PbGe4SeSTe3 (Cm)

This crystal was modelled from SnGe4S2Te3 (Cm; itself made from GeTe by substitution) by replacing Sn by Pb, then replacing 50% of the S by Se in an ordered pattern.

r2SCAN: meta-GGA DFT (VASP), gave the structure
HSE06: hybrid DFT (VASP), at the r2SCAN geometry
PBEsol: plane-wave DFT (GPAW), relaxed for itself

Computing times, on virtual CPUs of a shared Intel Xeon server
Method | k-points | One run
r2SCAN (VASP) | 5×3×5 | not given
r2SCAN (GPAW) | 5×3×5 | 71 min on 8 CPUs
PBEsol (GPAW) | 5×3×5 | 10 min on 8 CPUs
HSE06 (VASP) | 3×2×3 | not given
One run is the wall time to compute the 20-atom cell from scratch, at fixed geometry with those k-points, plus any analysis of its bands, orbitals and charges, which differs between methods.

Spin-orbit coupling is left out of the properties listed below, though the crystal holds Pb and Te. The formation energy's elemental references include the S8 molecule.

Monoclinic, Cm (No. 8), with a = 34.032 Å, b = 4.131 Å, c = 7.785 Å, β = 97.1°
Se 2a (0.5484, 0, 0.886), 2a (0.6362, 0, 0.584)
S 2a (0.0467, 0, 0.407), 2a (0.1352, 0, 0.102)
Ge 2a (0.5081, 0, 0.486), 2a (0.0070, 0, 0.981), 2a (0.5962, 0, 0.175), 2a (0.0930, 0, 0.668), 2a (0.8036, 0, 0.591), 2a (0.3029, 0, 0.092), 2a (0.9057, 0, 0.283), 2a (0.4050, 0, 0.787)
Pb 2a (0.6909, 0, 0.911), 2a (0.1915, 0, 0.405)
Te 2a (0.7504, 0, 0.287), 2a (0.2487, 0, 0.791), 2a (0.8510, 0, 0.984), 2a (0.3515, 0, 0.485), 2a (0.9530, 0, 0.684), 2a (0.4539, 0, 0.183)

Property | Method and value
Band gap (eV) | r2SCAN gives 0.57, HSE06 gives 0.76, PBEsol gives 0.37
Formation energy (eV/atom) | r2SCAN gives −0.162, PBEsol gives −0.202
Volume per atom (Å³) | r2SCAN gives 27.15, PBEsol gives 25.19
Harmonic-mean electron mass (m_e) | r2SCAN gives 0.300

In r2SCAN the gap is indirect; the valence edge is mainly Te p and Ge s.

At 0 K, the machine-learned potential PET-OMAD-S finds a vibration that is very soft or unstable.